Crystal record: Mg4MnCdTl (P-1)

The starting structure is that of Mg5Tl2 (P-1), with the Mg on one of its sites replaced by Mn, and the Tl on one of its sites replaced by Cd.

VASP relaxed the atoms and the lattice in PBE, with PBE PAW potentials (Mg, Mn_pv, Cd, Tl_d), a 520 eV cutoff, Gaussian smearing of 0.1 eV and 5×4×2 k-points along the computed cell's own vectors. The spins are collinear and spin–orbit coupling is left out, so no moment has an orbital part. An atom's moment is the part within a sphere round it, so the atoms' moments needn't add up to the cell's. In a test, such moments on V to Ni lay typically 0.2 to 0.4 μB from measured ordered moments. In a test, a search of spin orders like the one below ended with antiparallel spins for three in four known antiferromagnets, and with parallel ones for seven in eight ferromagnets.

Computing times, on virtual CPUs of a shared Intel Xeon server
Method | k-points | Work | Runs | Total CPU time
PBE (VASP) | 5×4×2 | 1 cell of 28 atoms, relaxed | 9 | 6.6 h
A total includes any relaxation, mostly from another method's geometry, and further runs for band edges, spin states, other properties or references, whose cells and meshes can differ.

The relaxed crystal lies within 0.1 Å of the higher symmetry C2/m. In a test of crystals so near a higher symmetry, about one in twenty had stopped over 1 meV per atom short of its minimum. The PBE formation energy is against the pure elements, each relaxed by the same method, and has no fitted corrections. In a test on known compounds, such values lay typically 0.05 eV per atom from measured enthalpies, and over 0.18 in one case of ten.

The crystal is triclinic (P-1). Its 28-atom cell in POSCAR format:
Mg4MnCdTl
1.0
-6.2072 0.0031 0.0223
-3.0955 3.7722 -6.7299
-3.0802 -10.7938 -6.4535
Mg Mn Cd Tl
16 4 4 4
Direct
0.5831 0.9612 0.8777
0.0211 0.6146 0.8432
0.2349 0.2497 0.7501
0.4169 0.5388 0.6223
0.9789 0.8854 0.6568
0.4805 0.885 0.6569
0.5195 0.615 0.8431
0.7651 0.2503 0.7499
0.5831 0.4612 0.3777
0.0211 0.1146 0.3432
0.2349 0.7497 0.2501
0.4169 0.0388 0.1223
0.9789 0.3854 0.1568
0.4805 0.385 0.1569
0.5195 0.115 0.3431
0.7651 0.7503 0.2499
0.8659 0.311 0.9551
0.1341 0.189 0.5449
0.8659 0.811 0.4551
0.1341 0.689 0.0449
0.0871 0.9549 0.8736
0.9129 0.5451 0.6264
0.0871 0.4549 0.3736
0.9129 0.0451 0.1264
0.3604 0.3264 0.9521
0.6396 0.1736 0.5479
0.3604 0.8264 0.4521
0.6396 0.6736 0.0479

Spin moments in μB, in the same order of atoms:
PBE: 0.01 −0.01 0.00 −0.01 0.01 0.01 −0.01 0.00 −0.01 0.01 0.00 0.01 −0.01 −0.01 0.01 0.00 3.77 −3.77 −3.77 3.77 −0.02 0.02 0.02 −0.02 −0.03 0.03 0.03 −0.03

Net spin moment of the 28-atom cell: PBE gives 0.00 μB
Formation energy: PBE gives 0.093 eV/atom
Volume: PBE gives 21.54 Å³ per atom

In PBE the state given has antiparallel spins that cancel, and no gap or one of under 0.1 eV. Its spins started with sizes of 4 μB on Mn. The cell was doubled to hold this order. The crystal was first relaxed from a start with parallel spins, and two other patterns of signs were then tried at that geometry. The lower lay 4 meV per atom of Mn below the first state, so it was relaxed in its turn and is the one given. The first had parallel spins, with a net moment of 15.23 μB for this cell. So small a difference leaves the true order open. The relaxation kept the symmetry of the atoms and their starting spins. Any distortions of under 0.02 Å were then averaged out.

As the formation energy is positive, the crystal is unstable against its elements in this method.